Relaxed structures: Pt2GeSi

A uniaxial stress strained Pt2GeSi along [010]. Positive strain is tensile. Indices refer to the conventional cell of the ordered crystal (Pmc21). The atoms and the rest of the lattice relaxed, so that the only stress is the imposed one.

Pt2GeSi (Pmc21), relaxed in LDA (Quantum ESPRESSO):
{"group": "Pmc2_1", "cell": {"a": 3.616, "b": 11.919, "c": 5.647}, "sites": [["Ge", "2a", 0, 0.3306, 0.6847], ["Ge", "2b", 0.5, 0.0838, 0.8158], ["Pt", "2a", 0, 0.0303, 0.4935], ["Pt", "2a", 0, 0.4727, 0.003], ["Pt", "2b", 0.5, 0.2206, 0.4896], ["Pt", "2b", 0.5, 0.28, 0.0112], ["Si", "2a", 0, 0.1679, 0.1829], ["Si", "2b", 0.5, 0.4192, 0.3193]]}

Pt2GeSi (Pmc21), -1.5% uniaxial strain along [010], relaxed in LDA (Quantum ESPRESSO):
{"group": "Pmc2_1", "cell": {"a": 3.639, "b": 11.741, "c": 5.672}, "sites": [["Ge", "2a", 0, 0.3293, 0.685], ["Ge", "2b", 0.5, 0.0829, 0.8154], ["Pt", "2a", 0, 0.0303, 0.4943], ["Pt", "2a", 0, 0.4725, 0.0036], ["Pt", "2b", 0.5, 0.2205, 0.4884], ["Pt", "2b", 0.5, 0.2802, 0.0111], ["Si", "2a", 0, 0.1685, 0.1816], ["Si", "2b", 0.5, 0.4202, 0.3207]]}

Pt2GeSi (Pmc21), -0.75% uniaxial strain along [010], relaxed in LDA (Quantum ESPRESSO):
{"group": "Pmc2_1", "cell": {"a": 3.627, "b": 11.83, "c": 5.66}, "sites": [["Ge", "2a", 0, 0.33, 0.6849], ["Ge", "2b", 0.5, 0.0833, 0.8156], ["Pt", "2a", 0, 0.0303, 0.4939], ["Pt", "2a", 0, 0.4726, 0.0033], ["Pt", "2b", 0.5, 0.2206, 0.489], ["Pt", "2b", 0.5, 0.2801, 0.0111], ["Si", "2a", 0, 0.1682, 0.1822], ["Si", "2b", 0.5, 0.4197, 0.32]]}

Pt2GeSi (Pmc21), +0.75% uniaxial strain along [010], relaxed in LDA (Quantum ESPRESSO):
{"group": "Pmc2_1", "cell": {"a": 3.606, "b": 12.009, "c": 5.634}, "sites": [["Ge", "2a", 0, 0.3312, 0.6847], ["Ge", "2b", 0.5, 0.0841, 0.816], ["Pt", "2a", 0, 0.0304, 0.4929], ["Pt", "2a", 0, 0.4728, 0.0027], ["Pt", "2b", 0.5, 0.2207, 0.4903], ["Pt", "2b", 0.5, 0.2798, 0.0114], ["Si", "2a", 0, 0.1677, 0.1836], ["Si", "2b", 0.5, 0.4188, 0.3185]]}

Pt2GeSi (Pmc21), +1.5% uniaxial strain along [010], relaxed in LDA (Quantum ESPRESSO):
{"group": "Pmc2_1", "cell": {"a": 3.596, "b": 12.098, "c": 5.622}, "sites": [["Ge", "2a", 0, 0.3318, 0.6846], ["Ge", "2b", 0.5, 0.0845, 0.8161], ["Pt", "2a", 0, 0.0305, 0.4923], ["Pt", "2a", 0, 0.4729, 0.0024], ["Pt", "2b", 0.5, 0.2207, 0.491], ["Pt", "2b", 0.5, 0.2797, 0.0116], ["Si", "2a", 0, 0.1675, 0.1844], ["Si", "2b", 0.5, 0.4185, 0.3177]]}

Pt2GeSi (Pmc21), +1.5% uniaxial strain along [010], other dimensions held, relaxed in LDA (Quantum ESPRESSO):
{"group": "Pmc2_1", "cell": {"a": 3.616, "b": 12.098, "c": 5.648}, "sites": [["Ge", "2a", 0, 0.3315, 0.6854], ["Ge", "2b", 0.5, 0.0842, 0.8153], ["Pt", "2a", 0, 0.0304, 0.4912], ["Pt", "2a", 0, 0.4732, 0.0013], ["Pt", "2b", 0.5, 0.2209, 0.4918], ["Pt", "2b", 0.5, 0.2796, 0.0128], ["Si", "2a", 0, 0.1678, 0.1849], ["Si", "2b", 0.5, 0.4187, 0.3174]]}
